Crystal record: In5Ga3Te8 (C2)

The starting structure is that of InTe (I4/mcm), with 3/8 of the In replaced by Ga in one ordered arrangement.

We optimised the atoms and lattice with plane-wave PBEsol in GPAW, keeping the symmetry. We then ran the hybrid HSE06@PBE (GPAW) on the result. For comparison we relaxed it with the machine-learned potential PET-OMAD-S.

Computing times, on virtual CPUs of a shared server
Method | k-points | One run
PBEsol (GPAW) | 4×4×2 | 2.8 min on 6 CPUs
HSE06@PBE (GPAW) | 2×2×1 | 79 s on 4 CPUs
PET-OMAD-S | n/a | under 1 s on 1 CPU
One run is the wall time to compute the 16-atom cell from scratch, at fixed geometry with those k-points, plus any analysis of its bands, orbitals and charges, which differs between methods.

Spin-orbit coupling is left out of the properties listed below, though the crystal holds Te.

The crystal is monoclinic (C2). Its primitive cell in extended XYZ format, in Å:
16
Lattice="0.0296 -3.4803 5.7838 0.0296 3.4803 5.7838 -11.6632 0 0.0024" pbc="T T T"
Ga -8.69 -0.753 2.906
Ga 0.03 0.201 5.784
Ga -2.914 -0.753 8.664
In -8.737 -0.251 8.703
In 0.03 -3.284 5.784
In -2.867 -0.251 2.867
In -5.802 0.123 5.785
In -5.802 -3.349 5.785
Te -2.085 1.832 5.856
Te -0.009 -1.419 3.672
Te -11.595 -1.419 7.898
Te -9.519 1.832 5.714
Te -8.02 -1.603 5.877
Te -5.927 1.869 3.582
Te -5.677 1.869 7.988
Te -3.584 -1.603 5.693

At 0 K, PET-OMAD-S finds no imaginary vibration in a supercell of 64 atoms.

Method | Band gap (eV) | Formation energy (eV/atom) | Volume per atom (Å³) | Bulk modulus (GPa)
PBEsol | 0.06 | −0.227 | 29.35 | n/a
HSE06@PBE | 0.45 | n/a | n/a | n/a
PET-OMAD-S | n/a | −0.226 | 29.41 | 23